Relaxed structures: LuCd17S18

A second Lu atom was put on Cd sites at different distances from the first, in Lu-doped CdS. All runs used one cell of 36 atoms, in which the atoms and the lattice relaxed.

LuCd17S18 (R3m), relaxed in r2SCAN:
{"group": "R3m", "cell": {"a": 12.554, "c": 20.43}, "sites": [["Cd", "3a", 0, 0, 0.222], ["Cd", "3a", 0, 0, 0.5581], ["Cd", "9b", 0.22, 0.11, 0.3892], ["Cd", "9b", 0.2205, 0.441, 0.7222], ["Cd", "9b", 0.2209, 0.4418, 0.3865], ["Cd", "18c", 0.0019, 0.3387, 0.8893], ["Lu", "3a", 0, 0, 0.8865], ["S", "3a", 0, 0, 0.0117], ["S", "3a", 0, 0, 0.3467], ["S", "3a", 0, 0, 0.684], ["S", "9b", 0.2203, 0.1102, 0.5144], ["S", "9b", 0.2217, 0.4433, 0.5143], ["S", "9b", 0.2221, 0.111, 0.18], ["S", "18c", 0.0012, 0.3335, 0.0142]]}

LuCd17S18 (R3m), relaxed in PBEsol:
{"group": "R3m", "cell": {"a": 12.432, "c": 20.253}, "sites": [["Cd", "3a", 0, 0, 0.2221], ["Cd", "3a", 0, 0, 0.558], ["Cd", "9b", 0.2201, 0.11, 0.3892], ["Cd", "9b", 0.2206, 0.4411, 0.7221], ["Cd", "9b", 0.221, 0.442, 0.3867], ["Cd", "18c", 0.002, 0.3386, 0.8894], ["Lu", "3a", 0, 0, 0.8865], ["S", "3a", 0, 0, 0.0121], ["S", "3a", 0, 0, 0.3467], ["S", "3a", 0, 0, 0.6837], ["S", "9b", 0.2204, 0.1102, 0.5144], ["S", "9b", 0.2211, 0.4423, 0.5141], ["S", "9b", 0.222, 0.111, 0.1799], ["S", "18c", 0.0013, 0.3336, 0.0142]]}

LuCd17S18 (R3m), relaxed in r2SCAN+D4:
{"group": "R3m", "cell": {"a": 12.505, "c": 20.356}, "sites": [["Cd", "3a", 0, 0, 0.222], ["Cd", "3a", 0, 0, 0.5585], ["Cd", "9b", 0.2199, 0.1099, 0.3893], ["Cd", "9b", 0.2206, 0.4413, 0.7221], ["Cd", "9b", 0.2207, 0.4415, 0.3866], ["Cd", "18c", 0.0019, 0.3387, 0.8893], ["Lu", "3a", 0, 0, 0.8862], ["S", "3a", 0, 0, 0.0115], ["S", "3a", 0, 0, 0.3466], ["S", "3a", 0, 0, 0.6843], ["S", "9b", 0.2201, 0.1101, 0.5145], ["S", "9b", 0.2214, 0.4429, 0.5143], ["S", "9b", 0.222, 0.111, 0.1799], ["S", "18c", 0.0013, 0.3334, 0.0142]]}

LuCd8S9 (Cm), close pair, relaxed in r2SCAN:
{"group": "Cm", "cell": {"a": 15.441, "b": 12.647, "c": 9.979, "beta": 104.62}, "sites": [["Cd", "2a", 0.0564, 0.5, 0.113], ["Cd", "2a", 0.223, 0, 0.4445], ["Cd", "2a", 0.2795, 0, 0.0562], ["Cd", "2a", 0.4443, 0.5, 0.3861], ["Cd", "4b", 0.0591, 0.1658, 0.116], ["Cd", "4b", 0.1119, 0.164, 0.7253], ["Cd", "4b", 0.2203, 0.3267, 0.4393], ["Cd", "4b", 0.2782, 0.3282, 0.0614], ["Cd", "4b", 0.3855, 0.1644, 0.7771], ["Cd", "4b", 0.4425, 0.1665, 0.3826], ["Lu", "2a", 0.1047, 0.5, 0.7251], ["Lu", "2a", 0.3842, 0.5, 0.7815], ["S", "2a", 0.0088, 0, 0.6546], ["S", "2a", 0.0709, 0, 0.2653], ["S", "2a", 0.1849, 0.5, 0.9823], ["S", "2a", 0.2317, 0.5, 0.5993], ["S", "2a", 0.3485, 0, 0.3184], ["S", "2a", 0.4066, 0, 0.9294], ["S", "4b", 0.0139, 0.3318, 0.6499], ["S", "4b", 0.0702, 0.3335, 0.2615], ["S", "4b", 0.182, 0.1654, 0.9851], ["S", "4b", 0.2357, 0.1659, 0.5973], ["S", "4b", 0.3488, 0.3342, 0.3209], ["S", "4b", 0.4049, 0.3336, 0.9308]]}

LuCd8S9 (Cm), close pair, relaxed in PBEsol:
{"group": "Cm", "cell": {"a": 15.277, "b": 12.532, "c": 9.879, "beta": 104.47}, "sites": [["Cd", "2a", 0.0572, 0.5, 0.1122], ["Cd", "2a", 0.223, 0, 0.4445], ["Cd", "2a", 0.28, 0, 0.0559], ["Cd", "2a", 0.444, 0.5, 0.3871], ["Cd", "4b", 0.0593, 0.1656, 0.1163], ["Cd", "4b", 0.1115, 0.1634, 0.7257], ["Cd", "4b", 0.2202, 0.327, 0.4401], ["Cd", "4b", 0.2786, 0.3278, 0.0615], ["Cd", "4b", 0.3857, 0.1647, 0.7764], ["Cd", "4b", 0.4425, 0.1665, 0.382], ["Lu", "2a", 0.1031, 0.5, 0.7259], ["Lu", "2a", 0.3825, 0.5, 0.7822], ["S", "2a", 0.0084, 0, 0.655], ["S", "2a", 0.0708, 0, 0.2659], ["S", "2a", 0.1866, 0.5, 0.9829], ["S", "2a", 0.2301, 0.5, 0.5979], ["S", "2a", 0.3486, 0, 0.3179], ["S", "2a", 0.4074, 0, 0.9286], ["S", "4b", 0.0135, 0.3303, 0.6485], ["S", "4b", 0.0706, 0.3337, 0.261], ["S", "4b", 0.1823, 0.1652, 0.9852], ["S", "4b", 0.2356, 0.1657, 0.5974], ["S", "4b", 0.3488, 0.3341, 0.321], ["S", "4b", 0.4056, 0.3325, 0.9317]]}

LuCd8S9 (Cm), close pair, relaxed in r2SCAN+D4:
{"group": "Cm", "cell": {"a": 15.37, "b": 12.603, "c": 9.939, "beta": 104.54}, "sites": [["Cd", "2a", 0.0571, 0.5, 0.113], ["Cd", "2a", 0.2233, 0, 0.4445], ["Cd", "2a", 0.2799, 0, 0.0559], ["Cd", "2a", 0.4445, 0.5, 0.3865], ["Cd", "4b", 0.0591, 0.1656, 0.116], ["Cd", "4b", 0.1116, 0.1635, 0.7253], ["Cd", "4b", 0.2203, 0.327, 0.4397], ["Cd", "4b", 0.2783, 0.3279, 0.0619], ["Cd", "4b", 0.3855, 0.1646, 0.7769], ["Cd", "4b", 0.4426, 0.1666, 0.3823], ["Lu", "2a", 0.1037, 0.5, 0.7257], ["Lu", "2a", 0.383, 0.5, 0.7816], ["S", "2a", 0.0081, 0, 0.6548], ["S", "2a", 0.0711, 0, 0.2656], ["S", "2a", 0.1857, 0.5, 0.9823], ["S", "2a", 0.2306, 0.5, 0.5988], ["S", "2a", 0.3487, 0, 0.3181], ["S", "2a", 0.4073, 0, 0.929], ["S", "4b", 0.0138, 0.3312, 0.6494], ["S", "4b", 0.0704, 0.3335, 0.2612], ["S", "4b", 0.1822, 0.1652, 0.985], ["S", "4b", 0.2356, 0.1658, 0.5973], ["S", "4b", 0.349, 0.3343, 0.3212], ["S", "4b", 0.4051, 0.3333, 0.9311]]}

LuCd8S9 (Cm), middle pair, relaxed in r2SCAN:
{"group": "Cm", "cell": {"a": 15.442, "b": 12.663, "c": 9.974, "beta": 104.67}, "sites": [["Cd", "2a", 0.059, 0.5, 0.1125], ["Cd", "2a", 0.109, 0.5, 0.7207], ["Cd", "2a", 0.2203, 0, 0.4476], ["Cd", "2a", 0.4427, 0.5, 0.3859], ["Cd", "4b", 0.0555, 0.1678, 0.1173], ["Cd", "4b", 0.1092, 0.1696, 0.719], ["Cd", "4b", 0.2216, 0.3303, 0.4417], ["Cd", "4b", 0.277, 0.3355, 0.0605], ["Cd", "4b", 0.3869, 0.1651, 0.7742], ["Cd", "4b", 0.4462, 0.1685, 0.3908], ["Lu", "2a", 0.2766, 0, 0.0583], ["Lu", "2a", 0.3869, 0.5, 0.7795], ["S", "2a", 0.0124, 0, 0.6543], ["S", "2a", 0.0705, 0, 0.2632], ["S", "2a", 0.1825, 0.5, 0.9816], ["S", "2a", 0.2378, 0.5, 0.5956], ["S", "2a", 0.3482, 0, 0.3188], ["S", "2a", 0.4022, 0, 0.9335], ["S", "4b", 0.0139, 0.3345, 0.6525], ["S", "4b", 0.0705, 0.3346, 0.2627], ["S", "4b", 0.1817, 0.1661, 0.9849], ["S", "4b", 0.2356, 0.1666, 0.5967], ["S", "4b", 0.349, 0.3326, 0.3196], ["S", "4b", 0.4037, 0.3333, 0.9295]]}

LuCd8S9 (Cm), middle pair, relaxed in PBEsol:
{"group": "Cm", "cell": {"a": 15.297, "b": 12.539, "c": 9.879, "beta": 104.69}, "sites": [["Cd", "2a", 0.059, 0.5, 0.1127], ["Cd", "2a", 0.109, 0.5, 0.7209], ["Cd", "2a", 0.2204, 0, 0.4473], ["Cd", "2a", 0.4426, 0.5, 0.386], ["Cd", "4b", 0.0559, 0.1677, 0.1171], ["Cd", "4b", 0.109, 0.1695, 0.7189], ["Cd", "4b", 0.2216, 0.3303, 0.4419], ["Cd", "4b", 0.2772, 0.3355, 0.0603], ["Cd", "4b", 0.3868, 0.1651, 0.7742], ["Cd", "4b", 0.4461, 0.1686, 0.3906], ["Lu", "2a", 0.2767, 0, 0.0582], ["Lu", "2a", 0.3868, 0.5, 0.7798], ["S", "2a", 0.0126, 0, 0.6537], ["S", "2a", 0.0704, 0, 0.2633], ["S", "2a", 0.1825, 0.5, 0.9818], ["S", "2a", 0.2371, 0.5, 0.5949], ["S", "2a", 0.3486, 0, 0.32], ["S", "2a", 0.4029, 0, 0.933], ["S", "4b", 0.0138, 0.3345, 0.6523], ["S", "4b", 0.0705, 0.3344, 0.2628], ["S", "4b", 0.1814, 0.1668, 0.9844], ["S", "4b", 0.2355, 0.1666, 0.5967], ["S", "4b", 0.3489, 0.3326, 0.3197], ["S", "4b", 0.4039, 0.3324, 0.9303]]}

LuCd8S9 (Cm), middle pair, relaxed in r2SCAN+D4:
{"group": "Cm", "cell": {"a": 15.38, "b": 12.617, "c": 9.934, "beta": 104.65}, "sites": [["Cd", "2a", 0.0592, 0.5, 0.1121], ["Cd", "2a", 0.109, 0.5, 0.7204], ["Cd", "2a", 0.2203, 0, 0.4478], ["Cd", "2a", 0.4429, 0.5, 0.3859], ["Cd", "4b", 0.0555, 0.168, 0.1172], ["Cd", "4b", 0.1091, 0.1696, 0.7189], ["Cd", "4b", 0.2216, 0.3303, 0.4416], ["Cd", "4b", 0.277, 0.3354, 0.0606], ["Cd", "4b", 0.3868, 0.1649, 0.7744], ["Cd", "4b", 0.4463, 0.1684, 0.3909], ["Lu", "2a", 0.2764, 0, 0.0586], ["Lu", "2a", 0.3868, 0.5, 0.7797], ["S", "2a", 0.0124, 0, 0.6542], ["S", "2a", 0.0707, 0, 0.263], ["S", "2a", 0.1826, 0.5, 0.9812], ["S", "2a", 0.2378, 0.5, 0.5952], ["S", "2a", 0.3483, 0, 0.3193], ["S", "2a", 0.4023, 0, 0.9338], ["S", "4b", 0.0138, 0.3346, 0.6525], ["S", "4b", 0.0706, 0.3347, 0.2626], ["S", "4b", 0.1815, 0.1663, 0.9847], ["S", "4b", 0.2356, 0.1667, 0.5967], ["S", "4b", 0.3492, 0.3326, 0.3197], ["S", "4b", 0.4037, 0.333, 0.9297]]}

LuCd8S9 (R3m), far pair, relaxed in r2SCAN:
{"group": "R3m", "cell": {"a": 12.632, "c": 20.499}, "sites": [["Cd", "3a", 0, 0, 0.2245], ["Cd", "9b", 0.2199, 0.4397, 0.3866], ["Cd", "9b", 0.2217, 0.4434, 0.7222], ["Cd", "9b", 0.2219, 0.4438, 0.0533], ["Cd", "18c", 0.005, 0.3363, 0.8902], ["Lu", "3a", 0, 0, 0.555], ["Lu", "3a", 0, 0, 0.8865], ["S", "3a", 0, 0, 0.0111], ["S", "3a", 0, 0, 0.3498], ["S", "3a", 0, 0, 0.6801], ["S", "9b", 0.22, 0.11, 0.1803], ["S", "9b", 0.2215, 0.1107, 0.5147], ["S", "9b", 0.2222, 0.4444, 0.5139], ["S", "18c", 0.0001, 0.3324, 0.0148]]}

LuCd8S9 (R3m), far pair, relaxed in PBEsol:
{"group": "R3m", "cell": {"a": 12.506, "c": 20.313}, "sites": [["Cd", "3a", 0, 0, 0.2244], ["Cd", "9b", 0.2198, 0.4397, 0.3867], ["Cd", "9b", 0.2217, 0.4435, 0.7221], ["Cd", "9b", 0.222, 0.444, 0.0536], ["Cd", "18c", 0.0049, 0.3363, 0.8902], ["Lu", "3a", 0, 0, 0.5553], ["Lu", "3a", 0, 0, 0.8863], ["S", "3a", 0, 0, 0.0114], ["S", "3a", 0, 0, 0.3496], ["S", "3a", 0, 0, 0.6808], ["S", "9b", 0.2201, 0.11, 0.1802], ["S", "9b", 0.2216, 0.4432, 0.5136], ["S", "9b", 0.2221, 0.4443, 0.1812], ["S", "18c", 0.0003, 0.3324, 0.0148]]}

LuCd8S9 (R3m), far pair, relaxed in r2SCAN+D4:
{"group": "R3m", "cell": {"a": 12.583, "c": 20.42}, "sites": [["Cd", "3a", 0, 0, 0.2248], ["Cd", "9b", 0.2198, 0.4397, 0.3866], ["Cd", "9b", 0.2218, 0.4436, 0.0534], ["Cd", "9b", 0.2218, 0.4437, 0.7222], ["Cd", "18c", 0.005, 0.3364, 0.8902], ["Lu", "3a", 0, 0, 0.555], ["Lu", "3a", 0, 0, 0.8862], ["S", "3a", 0, 0, 0.0109], ["S", "3a", 0, 0, 0.35], ["S", "3a", 0, 0, 0.6803], ["S", "9b", 0.2198, 0.1099, 0.1803], ["S", "9b", 0.2217, 0.1108, 0.5147], ["S", "9b", 0.222, 0.444, 0.5138], ["S", "18c", 0.0001, 0.3323, 0.0148]]}
